Relaxed structures: HfTe2

In HfTe2, one Hf atom in 9 was replaced by Na or Cd. All runs used one cell of 27 atoms, in which the atoms and the lattice relaxed.

HfTe2 (P-3m1), relaxed in optPBE-vdW (VASP):
{"group": "P-3m1", "cell": {"a": 4.002, "c": 6.926}, "sites": [["Hf", "1a", 0, 0, 0], ["Te", "2d", "1/3", "2/3", 0.2555]]}

Na substituting for Hf in HfTe2 (P-3m1), 1 in 9, relaxed in r2SCAN+D3(BJ) (our DFT code):
{"group": "R-3m", "cell": {"a": 11.993, "c": 19.887}, "sites": [["Hf", "6c", 0, 0, 0.334], ["Hf", "18f", 0, 0.3316, 0], ["Na", "3a", 0, 0, 0], ["Te", "18h", 0.0962, 0.5481, 0.5776], ["Te", "18h", 0.1102, 0.2204, 0.2469], ["Te", "18h", 0.111, 0.5555, 0.2458]]}

Na substituting for Hf in HfTe2 (P-3m1), 1 in 9, relaxed in rVV10 (our DFT code):
{"group": "R-3m", "cell": {"a": 12.14, "c": 19.966}, "sites": [["Hf", "6c", 0, 0, 0.3337], ["Hf", "18f", 0, 0.3313, 0], ["Na", "3a", 0, 0, 0], ["Te", "18h", 0.097, 0.5485, 0.5765], ["Te", "18h", 0.1104, 0.2208, 0.2459], ["Te", "18h", 0.1111, 0.2222, 0.5781]]}

Na substituting for Hf in HfTe2 (P-3m1), 1 in 9, relaxed in optPBE-vdW (VASP):
{"group": "R-3m", "cell": {"a": 12.102, "c": 20.372}, "sites": [["Hf", "6c", 0, 0, 0.3337], ["Hf", "18f", 0, 0.3313, 0], ["Na", "3a", 0, 0, 0], ["Te", "18h", 0.0956, 0.5478, 0.5785], ["Te", "18h", 0.1103, 0.2206, 0.2477], ["Te", "18h", 0.111, 0.222, 0.5801]]}

Na substituting for Hf in HfTe2 (P-3m1), 1 in 9, relaxed in HSE06+D3(BJ) (our DFT code):
{"group": "R-3m", "cell": {"a": 11.719, "c": 19.073}, "sites": [["Hf", "6c", 0, 0, 0.3342], ["Hf", "18f", 0, 0.3322, 0], ["Na", "3a", 0, 0, 0], ["Te", "18h", 0.0982, 0.5491, 0.5724], ["Te", "18h", 0.1103, 0.2205, 0.2422], ["Te", "18h", 0.1106, 0.5553, 0.2411]]}

Cd substituting for Hf in HfTe2 (P-3m1), 1 in 9, relaxed in r2SCAN+D3(BJ) (our DFT code):
{"group": "R-3m", "cell": {"a": 11.958, "c": 20.081}, "sites": [["Cd", "3a", 0, 0, 0], ["Hf", "6c", 0, 0, 0.3335], ["Hf", "18f", 0, 0.3318, 0], ["Te", "18h", 0.1015, 0.5507, 0.5786], ["Te", "18h", 0.1106, 0.2213, 0.2472], ["Te", "18h", 0.111, 0.5555, 0.2464]]}

Cd substituting for Hf in HfTe2 (P-3m1), 1 in 9, relaxed in rVV10 (our DFT code):
{"group": "R-3m", "cell": {"a": 12.112, "c": 20.1}, "sites": [["Cd", "3a", 0, 0, 0], ["Hf", "6c", 0, 0, 0.3335], ["Hf", "18f", 0, 0.3324, 0], ["Te", "18h", 0.1007, 0.5504, 0.5772], ["Te", "18h", 0.1106, 0.2211, 0.2458], ["Te", "18h", 0.111, 0.5555, 0.2452]]}

Cd substituting for Hf in HfTe2 (P-3m1), 1 in 9, relaxed in optPBE-vdW (VASP):
{"group": "R-3m", "cell": {"a": 12.07, "c": 20.554}, "sites": [["Cd", "3a", 0, 0, 0], ["Hf", "6c", 0, 0, 0.3334], ["Hf", "18f", 0, 0.332, 0], ["Te", "18h", 0.1, 0.55, 0.5793], ["Te", "18h", 0.1106, 0.2211, 0.248], ["Te", "18h", 0.1111, 0.2222, 0.5806]]}

Cd substituting for Hf in HfTe2 (P-3m1), 1 in 9, relaxed in HSE06+D3(BJ) (our DFT code):
{"group": "R-3m", "cell": {"a": 11.695, "c": 19.242}, "sites": [["Cd", "3a", 0, 0, 0], ["Hf", "6c", 0, 0, 0.3337], ["Hf", "18f", 0, 0.3316, 0], ["Te", "18h", 0.1024, 0.5512, 0.5732], ["Te", "18h", 0.1104, 0.5552, 0.2416], ["Te", "18h", 0.1107, 0.2214, 0.2427]]}
